Relaxed structures: LuV2

In LuV2, every Lu atom was replaced by Sc, Zr or Ce. Each began in the structure of LuV2, and the atoms and the lattice relaxed within its symmetry.

LuV2 (P6/mmm), unstable to distortion according to a learned potential, relaxed in LDA (VASP):
{"group": "P6/mmm", "cell": {"a": 4.392, "c": 2.978}, "sites": [["Lu", "1a", 0, 0, 0], ["V", "2d", "1/3", "2/3", 0.5]]}

ScV2 (P6/mmm), relaxed in LDA (VASP):
{"group": "P6/mmm", "cell": {"a": 4.398, "c": 2.746}, "sites": [["Sc", "1a", 0, 0, 0], ["V", "2d", "1/3", "2/3", 0.5]]}

ScV2 (P6/mmm), relaxed in HSE06 (our DFT code):
{"group": "P6/mmm", "cell": {"a": 4.522, "c": 2.747}, "sites": [["Sc", "1a", 0, 0, 0], ["V", "2d", "1/3", "2/3", 0.5]]}

ZrV2 (P6/mmm), unstable to distortion according to a learned potential, relaxed in PBEsol (our DFT code):
{"group": "P6/mmm", "cell": {"a": 4.541, "c": 2.73}, "sites": [["V", "2d", "1/3", "2/3", 0.5], ["Zr", "1a", 0, 0, 0]]}

ZrV2 (P6/mmm), unstable to distortion according to a learned potential, relaxed in LDA (VASP):
{"group": "P6/mmm", "cell": {"a": 4.51, "c": 2.683}, "sites": [["V", "2d", "1/3", "2/3", 0.5], ["Zr", "1a", 0, 0, 0]]}

ZrV2 (P6/mmm), unstable to distortion according to a learned potential, relaxed in r2SCAN (our DFT code):
{"group": "P6/mmm", "cell": {"a": 4.595, "c": 2.759}, "sites": [["V", "2d", "1/3", "2/3", 0.5], ["Zr", "1a", 0, 0, 0]]}

ZrV2 (P6/mmm), unstable to distortion according to a learned potential, relaxed in HSE06 (our DFT code):
{"group": "P6/mmm", "cell": {"a": 4.584, "c": 2.755}, "sites": [["V", "2d", "1/3", "2/3", 0.5], ["Zr", "1a", 0, 0, 0]]}

CeV2 (P6/mmm), unstable to distortion according to a learned potential, relaxed in LDA (VASP):
{"group": "P6/mmm", "cell": {"a": 4.253, "c": 3.356}, "sites": [["Ce", "1a", 0, 0, 0], ["V", "2d", "1/3", "2/3", 0.5]]}

CeV2 (P6/mmm), unstable to distortion according to a learned potential, relaxed in r2SCAN (our DFT code):
{"group": "P6/mmm", "cell": {"a": 4.385, "c": 3.382}, "sites": [["Ce", "1a", 0, 0, 0], ["V", "2d", "1/3", "2/3", 0.5]]}

CeV2 (P6/mmm), unstable to distortion according to a learned potential, relaxed in HSE06 (our DFT code):
{"group": "P6/mmm", "cell": {"a": 4.302, "c": 3.496}, "sites": [["Ce", "1a", 0, 0, 0], ["V", "2d", "1/3", "2/3", 0.5]]}

CeV2 (P6/mmm), held on the lattice of LuV2, spin-polarized, relaxed in PBEsol (our DFT code):
{"group": "P6/mmm", "cell": {"a": 4.493, "c": 2.944}, "sites": [["Ce", "1a", 0, 0, 0], ["V", "2d", "1/3", "2/3", 0.5]]}

CeV2 (P6/mmm), held on the lattice of LuV2, spin-polarized, relaxed in LDA (VASP) (doubtful):
{"group": "P6/mmm", "cell": {"a": 4.392, "c": 2.978}, "sites": [["Ce", "1a", 0, 0, 0], ["V", "2d", "1/3", "2/3", 0.5]]}

CeV2 (P6/mmm), held on the lattice of LuV2, spin-polarized, relaxed in r2SCAN (our DFT code):
{"group": "P6/mmm", "cell": {"a": 4.576, "c": 2.92}, "sites": [["Ce", "1a", 0, 0, 0], ["V", "2d", "1/3", "2/3", 0.5]]}
